Crystal record: RbPb2O6I (Fm-3m)

This crystal was modelled from NaPb2O6I (Fm-3m) by replacing Na by Rb.

PBE: plane-wave DFT (Quantum ESPRESSO), gave the structure
HSE06@PBE: hybrid DFT (GPAW), at the PBE geometry
MACE-MPA-0: machine-learned potential, relaxed for itself

Computing times, on virtual CPUs of a shared server
Method | k-points | One run
PBE (Quantum ESPRESSO) | 5×5×5 | 4.2 min on 2 CPUs
r2SCAN (VASP) | 5×5×5 | not given
HSE06@PBE (GPAW) | 3×3×3 | not given
MACE-MPA-0 | n/a | under 1 s on 1 CPU
One run is the wall time to compute the 10-atom cell from scratch, at fixed geometry with those k-points, plus any analysis of its bands, orbitals and charges, which differs between methods.

A machine-learned potential finds that this structure, once disturbed, distorts and gains at least 232 meV per atom. The HSE06@PBE k-mesh misses a band edge, which was reached by a step of 0.59 eV along the PBE bands. Spin-orbit coupling is left out of the properties listed below, though the crystal holds I and Pb. The formation energy's elemental references include the I2 molecule.

Property | Method and value
Band gap (eV) | PBE gives 1.93, HSE06@PBE gives 3.41
Formation energy (eV/atom) | PBE gives −0.706, MACE-MPA-0 gives −0.869
Volume per atom (Å³) | PBE gives 16.98, MACE-MPA-0 gives 17.35
Harmonic-mean electron mass (m_e) | PBE gives 0.401

In PBE the gap is direct; the valence edge is mainly O p; the conduction edge is mainly Pb p.

At 0 K, MACE-MPA-0 finds it unstable, with imaginary vibration at the zone centre (down to 234i cm⁻¹).

The crystal is cubic (Fm-3m). Its primitive cell in POSCAR format:
RbPb2O6I
1.0
0 4.3953 4.3953
4.3953 0 4.3953
4.3953 4.3953 0
O Rb I Pb
6 1 1 2
Direct
0.7837 0.7837 0.2163
0.2163 0.7837 0.2163
0.7837 0.2163 0.2163
0.2163 0.2163 0.7837
0.7837 0.2163 0.7837
0.2163 0.7837 0.7837
0.5 0.5 0.5
0 0 0
0.75 0.75 0.75
0.25 0.25 0.25